Relaxed structures: LaIrIn4

Films of LaIrIn4 with (001) faces were cut to different thicknesses. Each has the bulk's composition, and bare surfaces. Indices refer to the conventional cell of the ordered crystal (Pmma). The in-plane lattice was held at the bulk's, and all atoms relaxed.

LaIrIn4 (Pmma), relaxed in PBEsol:
{"group": "Pmma", "cell": {"a": 8.385, "b": 4.421, "c": 7.437}, "sites": [["In", "2a", 0, 0, 0], ["In", "2f", 0.25, 0.5, 0.0565], ["In", "4j", 0.0634, 0.5, 0.6851], ["Ir", "2e", 0.25, 0, 0.7917], ["La", "2e", 0.25, 0, 0.3881]]}

The (001) surface of LaIrIn4 (Pmma), 7.4 Å film, relaxed in r2SCAN:
12
Lattice="8.4589 0 0 0 4.4651 0 0 0 18.7741" pbc="T T F"
La 2.115 0 6.699
In 4.788 2.233 6.806
In 7.901 2.233 6.806
Ir 6.344 0 7.818
In 2.115 2.233 9.139
In 0 0 9.387
In 4.229 0 9.387
In 6.344 2.233 9.635
Ir 2.115 0 10.956
In 0.558 2.233 11.968
In 3.671 2.233 11.968
La 6.344 0 12.075

The (001) surface of LaIrIn4 (Pmma), 7.4 Å film, relaxed in PBEsol:
12
Lattice="8.3852 0 0 0 4.4207 0 0 0 18.7741" pbc="T T F"
La 2.096 0 6.743
In 4.728 2.21 6.835
In 7.85 2.21 6.835
Ir 6.289 0 7.807
In 2.096 2.21 9.132
In 0 0 9.387
In 4.193 0 9.387
In 6.289 2.21 9.642
Ir 2.096 0 10.968
In 0.535 2.21 11.939
In 3.658 2.21 11.939
La 6.289 0 12.031

The (001) surface of LaIrIn4 (Pmma), 14.9 Å film, relaxed in r2SCAN:
24
Lattice="8.4589 0 0 0 4.4651 0 0 0 26.2118" pbc="T T F"
La 2.115 0 6.642
In 4.809 2.233 6.769
In 7.879 2.233 6.769
Ir 6.344 0 7.854
In 2.115 2.233 8.981
In 0.039 0 9.314
In 4.19 0 9.314
In 6.344 2.233 9.65
Ir 2.115 0 10.98
In 0.506 2.233 11.689
In 3.723 2.233 11.689
La 6.344 0 12.262
La 2.115 0 13.95
In 4.736 2.233 14.523
In 7.953 2.233 14.523
Ir 6.344 0 15.231
In 2.115 2.233 16.562
In 4.269 0 16.898
In 8.42 0 16.898
In 6.344 2.233 17.231
Ir 2.115 0 18.358
In 0.58 2.233 19.443
In 3.65 2.233 19.443
La 6.344 0 19.57

The (001) surface of LaIrIn4 (Pmma), 14.9 Å film, relaxed in PBEsol:
24
Lattice="8.3852 0 0 0 4.4207 0 0 0 26.2118" pbc="T T F"
La 2.096 0 6.71
In 4.747 2.21 6.821
In 7.83 2.21 6.821
Ir 6.289 0 7.857
In 2.096 2.21 9.012
In 0.029 0 9.346
In 4.163 0 9.346
In 6.289 2.21 9.684
Ir 2.096 0 10.996
In 0.496 2.21 11.712
In 3.697 2.21 11.712
La 6.289 0 12.268
La 2.096 0 13.944
In 4.688 2.21 14.5
In 7.89 2.21 14.5
Ir 6.289 0 15.216
In 2.096 2.21 16.528
In 4.222 0 16.866
In 8.356 0 16.866
In 6.289 2.21 17.2
Ir 2.096 0 18.355
In 0.555 2.21 19.391
In 3.638 2.21 19.391
La 6.289 0 19.501

The (001) surface of LaIrIn4 (Pmma), 22.3 Å film, relaxed in r2SCAN:
36
Lattice="8.4589 0 0 0 4.4651 0 0 0 33.6496" pbc="T T F"
La 2.115 0 6.589
In 4.808 2.233 6.727
In 7.88 2.233 6.727
Ir 6.344 0 7.83
In 2.115 2.233 8.937
In 0.051 0 9.27
In 4.179 0 9.27
In 6.344 2.233 9.61
Ir 2.115 0 10.966
In 0.494 2.233 11.639
In 3.736 2.233 11.639
La 6.344 0 12.214
La 2.115 0 13.891
In 4.773 2.233 14.469
In 7.915 2.233 14.469
Ir 6.344 0 15.283
In 2.115 2.233 16.406
In 0 0 16.825
In 4.229 0 16.825
In 6.344 2.233 17.244
Ir 2.115 0 18.367
In 0.544 2.233 19.18
In 3.686 2.233 19.18
La 6.344 0 19.759
La 2.115 0 21.436
In 4.723 2.233 22.01
In 7.965 2.233 22.01
Ir 6.344 0 22.683
In 2.115 2.233 24.04
In 4.28 0 24.379
In 8.408 0 24.379
In 6.344 2.233 24.712
Ir 2.115 0 25.82
In 0.579 2.233 26.923
In 3.651 2.233 26.923
La 6.344 0 27.061

The (001) surface of LaIrIn4 (Pmma), 22.3 Å film, relaxed in PBEsol:
36
Lattice="8.3852 0 0 0 4.4207 0 0 0 33.6496" pbc="T T F"
La 2.096 0 6.691
In 4.747 2.21 6.81
In 7.831 2.21 6.81
Ir 6.289 0 7.862
In 2.096 2.21 9.001
In 0.04 0 9.335
In 4.153 0 9.335
In 6.289 2.21 9.675
Ir 2.096 0 11.011
In 0.484 2.21 11.695
In 3.708 2.21 11.695
La 6.289 0 12.25
La 2.096 0 13.923
In 4.723 2.21 14.476
In 7.855 2.21 14.476
Ir 6.289 0 15.28
In 2.096 2.21 16.407
In 0 0 16.825
In 4.193 0 16.825
In 6.289 2.21 17.243
Ir 2.096 0 18.37
In 0.53 2.21 19.174
In 3.662 2.21 19.174
La 6.289 0 19.726
La 2.096 0 21.399
In 4.677 2.21 21.955
In 7.901 2.21 21.955
Ir 6.289 0 22.639
In 2.096 2.21 23.974
In 4.232 0 24.315
In 8.345 0 24.315
In 6.289 2.21 24.649
Ir 2.096 0 25.787
In 0.554 2.21 26.84
In 3.639 2.21 26.84
La 6.289 0 26.959
